Relaxed structures: BaMg2O3

Biaxial strain was applied to BaMg2O3 in the (010) plane. Positive strain is tensile. Indices refer to the conventional cell of the ordered crystal (Immm). The atoms and the rest of the lattice relaxed, so that the only stress is the imposed one.

BaMg2O3 (Immm), relaxed in PBEsol (Quantum ESPRESSO):
{"group": "Immm", "cell": {"a": 3.569, "b": 4.181, "c": 10.603}, "sites": [["Ba", "2a", 0, 0, 0], ["Mg", "4i", 0, 0, 0.3093], ["O", "2c", 0, 0, 0.5], ["O", "4j", 0, 0.5, 0.286]]}

BaMg2O3 (Immm), -0.75% biaxial strain in the (010) plane, relaxed in PBEsol (Quantum ESPRESSO):
{"group": "Immm", "cell": {"a": 3.542, "b": 4.204, "c": 10.524}, "sites": [["Ba", "2a", 0, 0, 0], ["Mg", "4i", 0, 0, 0.3094], ["O", "2c", 0, 0, 0.5], ["O", "4j", 0, 0.5, 0.2865]]}

BaMg2O3 (Immm), -0.75% biaxial strain in the (010) plane, relaxed in r2SCAN (VASP):
{"group": "Immm", "cell": {"a": 3.569, "b": 4.187, "c": 10.479}, "sites": [["Ba", "2a", 0, 0, 0], ["Mg", "4i", 0, 0, 0.3089], ["O", "2c", 0, 0, 0.5], ["O", "4j", 0, 0.5, 0.2838]]}

BaMg2O3 (Immm), -1.5% biaxial strain in the (010) plane, relaxed in PBEsol (Quantum ESPRESSO):
{"group": "Immm", "cell": {"a": 3.515, "b": 4.228, "c": 10.444}, "sites": [["Ba", "2a", 0, 0, 0], ["Mg", "4i", 0, 0, 0.3096], ["O", "2c", 0, 0, 0.5], ["O", "4j", 0, 0.5, 0.2871]]}

BaMg2O3 (Immm), -1.5% biaxial strain in the (010) plane, relaxed in r2SCAN (VASP):
{"group": "Immm", "cell": {"a": 3.542, "b": 4.211, "c": 10.399}, "sites": [["Ba", "2a", 0, 0, 0], ["Mg", "4i", 0, 0, 0.3091], ["O", "2c", 0, 0, 0.5], ["O", "4j", 0, 0.5, 0.2844]]}

BaMg2O3 (Immm), -2.25% biaxial strain in the (010) plane, relaxed in PBEsol (Quantum ESPRESSO):
{"group": "Immm", "cell": {"a": 3.489, "b": 4.253, "c": 10.365}, "sites": [["Ba", "2a", 0, 0, 0], ["Mg", "4i", 0, 0, 0.3097], ["O", "2c", 0, 0, 0.5], ["O", "4j", 0, 0.5, 0.2876]]}

BaMg2O3 (Immm), -2.25% biaxial strain in the (010) plane, relaxed in r2SCAN (VASP):
{"group": "Immm", "cell": {"a": 3.515, "b": 4.235, "c": 10.32}, "sites": [["Ba", "2a", 0, 0, 0], ["Mg", "4i", 0, 0, 0.3093], ["O", "2c", 0, 0, 0.5], ["O", "4j", 0, 0.5, 0.285]]}

BaMg2O3 (Immm), -2.25% biaxial strain in the (010) plane, other dimensions held, relaxed in PBEsol (Quantum ESPRESSO):
{"group": "Immm", "cell": {"a": 3.489, "b": 4.181, "c": 10.365}, "sites": [["Ba", "2a", 0, 0, 0], ["Mg", "4i", 0, 0, 0.3095], ["O", "2c", 0, 0, 0.5], ["O", "4j", 0, 0.5, 0.2873]]}

BaMg2O3 (Immm), -2.25% biaxial strain in the (010) plane, other dimensions held, relaxed in r2SCAN (VASP):
{"group": "Immm", "cell": {"a": 3.515, "b": 4.164, "c": 10.32}, "sites": [["Ba", "2a", 0, 0, 0], ["Mg", "4i", 0, 0, 0.309], ["O", "2c", 0, 0, 0.5], ["O", "4j", 0, 0.5, 0.2847]]}
